Relaxed structures: Ni2GaO4

In Ni2GaO4, one Ga atom in 4 was replaced by Fe or Ge. All runs used one cell of 28 atoms, in which the atoms and the lattice relaxed.

Ni2GaO4 (I41/amd), spin-polarized, relaxed in r2SCAN+rVV10:
{"group": "I4_1/amd", "origin": 2, "cell": {"a": 5.779, "c": 8.162}, "sites": [["Ga", "4a", 0, 0.25, 0.875], ["Ni", "8d", 0, 0, 0.5], ["O", "16h", 0, 0.0138, 0.2571]]}

Fe substituting for Ga in Ni2GaO4 (I41/amd), 1 in 4, spin-polarized, relaxed in r2SCAN:
{"group": "P-4m2", "cell": {"a": 5.803, "c": 8.192}, "sites": [["Fe", "1a", 0, 0, 0], ["Ga", "1c", 0.5, 0.5, 0.5], ["Ga", "2g", 0, 0.5, 0.7497], ["Ni", "4j", 0, 0.2504, 0.3756], ["Ni", "4k", 0.2505, 0.5, 0.1255], ["O", "4j", 0, 0.2364, 0.6175], ["O", "4j", 0, 0.2643, 0.1336], ["O", "4k", 0.2363, 0.5, 0.3689], ["O", "4k", 0.2634, 0.5, 0.8817]]}

Fe substituting for Ga in Ni2GaO4 (I41/amd), 1 in 4, spin-polarized, relaxed in PBEsol:
{"group": "P-4m2", "cell": {"a": 5.778, "c": 8.158}, "sites": [["Fe", "1a", 0, 0, 0], ["Ga", "1c", 0.5, 0.5, 0.5], ["Ga", "2g", 0, 0.5, 0.7498], ["Ni", "4j", 0, 0.2503, 0.3749], ["Ni", "4k", 0.2494, 0.5, 0.1254], ["O", "4j", 0, 0.2344, 0.6163], ["O", "4j", 0, 0.2654, 0.1336], ["O", "4k", 0.234, 0.5, 0.3678], ["O", "4k", 0.2663, 0.5, 0.8825]]}

Fe substituting for Ga in Ni2GaO4 (I41/amd), 1 in 4, spin-polarized, relaxed in r2SCAN+rVV10:
{"group": "P-4m2", "cell": {"a": 5.787, "c": 8.172}, "sites": [["Fe", "1a", 0, 0, 0], ["Ga", "1c", 0.5, 0.5, 0.5], ["Ga", "2g", 0, 0.5, 0.7497], ["Ni", "4j", 0, 0.2504, 0.3756], ["Ni", "4k", 0.2505, 0.5, 0.1255], ["O", "4j", 0, 0.2363, 0.6175], ["O", "4j", 0, 0.2643, 0.1335], ["O", "4k", 0.2362, 0.5, 0.3689], ["O", "4k", 0.2635, 0.5, 0.8816]]}

Ge substituting for Ga in Ni2GaO4 (I41/amd), 1 in 4, spin-polarized, relaxed in r2SCAN:
{"group": "P-4m2", "cell": {"a": 5.799, "c": 8.198}, "sites": [["Ga", "1c", 0.5, 0.5, 0.5], ["Ga", "2g", 0, 0.5, 0.7508], ["Ge", "1a", 0, 0, 0], ["Ni", "4j", 0, 0.2491, 0.3753], ["Ni", "4k", 0.2516, 0.5, 0.1239], ["O", "4j", 0, 0.236, 0.6197], ["O", "4j", 0, 0.2517, 0.1245], ["O", "4k", 0.2361, 0.5, 0.3654], ["O", "4k", 0.2612, 0.5, 0.883]]}

Ge substituting for Ga in Ni2GaO4 (I41/amd), 1 in 4, spin-polarized, relaxed in PBEsol:
{"group": "P-4m2", "cell": {"a": 5.779, "c": 8.179}, "sites": [["Ga", "1c", 0.5, 0.5, 0.5], ["Ga", "2g", 0, 0.5, 0.7503], ["Ge", "1a", 0, 0, 0], ["Ni", "4j", 0, 0.2495, 0.3756], ["Ni", "4k", 0.2518, 0.5, 0.1243], ["O", "4j", 0, 0.2336, 0.6183], ["O", "4j", 0, 0.2548, 0.1262], ["O", "4k", 0.2336, 0.5, 0.3646], ["O", "4k", 0.2634, 0.5, 0.8837]]}

Ge substituting for Ga in Ni2GaO4 (I41/amd), 1 in 4, spin-polarized, relaxed in r2SCAN+rVV10:
{"group": "P-4m2", "cell": {"a": 5.782, "c": 8.18}, "sites": [["Ga", "1c", 0.5, 0.5, 0.5], ["Ga", "2g", 0, 0.5, 0.7507], ["Ge", "1a", 0, 0, 0], ["Ni", "4j", 0, 0.2491, 0.3753], ["Ni", "4k", 0.2515, 0.5, 0.124], ["O", "4j", 0, 0.2358, 0.6196], ["O", "4j", 0, 0.2519, 0.1247], ["O", "4k", 0.236, 0.5, 0.3656], ["O", "4k", 0.2612, 0.5, 0.8829]]}
